CsKTlGaPb2 (Pmm2)

CsKTlGaPb2 was modelled from CsKIn2Pb2 (P4mm) by replacing In by Ga, then making a 1 + 1 superlattice of Ga and Tl (100) planes (on the ordered crystal's own axes).

The geometry is from r2SCAN (VASP, 450 eV cutoff) under symmetry constraints. Single-point runs followed with LDA (GPAW). Values from PBEsol (VASP) and the machine-learned potential PET-OMat-S follow a separate relaxation.

Computing times, on virtual CPUs of a shared AMD EPYC server
Method | k-points | One run
r2SCAN (VASP) | 8×8×4 | not given
r2SCAN (GPAW) | 8×8×4 | 10 min on 8 CPUs
PBEsol (VASP) | 8×8×4 | not given
LDA (GPAW) | 8×8×4 | 5 min on 4 CPUs
r2SCAN+D3(BJ) (VASP) | 8×8×4 | not given
HSE06 (VASP) | 4×4×2 | not given
PET-OMat-S | n/a | under 1 s on 1 CPU
One run is the wall time to compute the 6-atom cell from scratch, at fixed geometry with those k-points, plus any analysis of its bands, orbitals and charges, which differs between methods.

The density of states is a broadened average over interpolated bands, and can be 20% or more from the value at the Fermi level itself.

The crystal is orthorhombic (Pmm2). Its primitive cell in extended XYZ format, in Å:
6
Lattice="-4.9836 0 0 0 0 -4.932 0 -9.2376 0" pbc="T T T"
K -2.492 -3.25 -2.466
Tl 0 -5.985 -2.466
Ga -2.492 -5.972 0
Cs 0 -9.219 0
Pb 0 -4.124 0
Pb -2.492 -7.768 -2.466

Property | r2SCAN | PBEsol | PET-OMat-S | LDA
Formation energy (eV/atom) | −0.195 | −0.123 | −0.130 | n/a
Volume per atom (Å³) | 37.84 | 36.21 | 39.03 | n/a
Bulk modulus (GPa) | n/a | n/a | 15 | n/a
Density of states within 0.4 eV of E_F (states/eV per atom) | 0.32 | 0.34 | n/a | 0.38

It has no band gap in r2SCAN. OFR2 in the program VASP has no result, as it failed a test of convergence.

At 0 K, PET-OMat-S finds no imaginary vibration in a supercell of 24 atoms.